Relaxed structures: GaSb

The outermost plane of Sb on both faces of a (110) film of GaSb was replaced by P, As or Bi. The film has 10 atoms in its cell. They relaxed, at the in-plane lattice that an earlier step gave it.

A (110) film of GaSb, about 11 Å thick, relaxed in PBE (VASP):
10
Lattice="6.2105 0 0 0 4.3915 0 0 0 21.783" pbc="T T F"
Sb 1.463 0 6.232
Ga 2.769 2.196 7.001
Ga 0.167 0 8.617
Sb 4.809 2.196 8.706
Sb 1.654 0 10.892
Ga 3.221 2.196 10.892
Sb 4.809 2.196 13.077
Ga 0.167 0 13.166
Ga 2.769 2.196 14.782
Sb 1.463 0 15.551

A (110) film of GaSb, about 11 Å thick, with P for the outermost Sb, relaxed in PBE (VASP):
10
Lattice="6.2105 0 0 0 4.3915 0 0 0 22.3002" pbc="T T F"
P 1.543 0 6.888
Ga 2.608 2.196 7.414
Ga 0.2 0 8.858
Sb 4.829 2.196 8.924
Sb 1.666 0 11.15
Ga 3.263 2.196 11.15
Ga 0.2 0 13.442
Sb 4.829 2.196 13.376
Ga 2.608 2.196 14.886
P 1.543 0 15.412

A (110) film of GaSb, about 11 Å thick, with As for the outermost Sb, relaxed in PBE (VASP):
10
Lattice="6.2105 0 0 0 4.3915 0 0 0 22.3002" pbc="T T F"
As 1.508 0 6.739
Ga 2.66 2.196 7.356
Ga 0.191 0 8.87
Sb 4.824 2.196 8.937
Sb 1.669 0 11.15
Ga 3.255 2.196 11.15
Ga 0.191 0 13.43
Sb 4.824 2.196 13.363
Ga 2.66 2.196 14.944
As 1.508 0 15.561

A (110) film of GaSb, about 11 Å thick, with Bi for the outermost Sb, relaxed in PBE (VASP):
10
Lattice="6.2105 0 0 0 4.3915 0 0 0 22.3002" pbc="T T F"
Bi 1.435 0 6.375
Ga 2.813 2.196 7.22
Ga 0.164 0 8.874
Sb 4.805 2.196 8.976
Sb 1.648 0 11.15
Ga 3.208 2.196 11.15
Sb 4.805 2.196 13.324
Ga 0.164 0 13.426
Ga 2.813 2.196 15.081
Bi 1.435 0 15.925
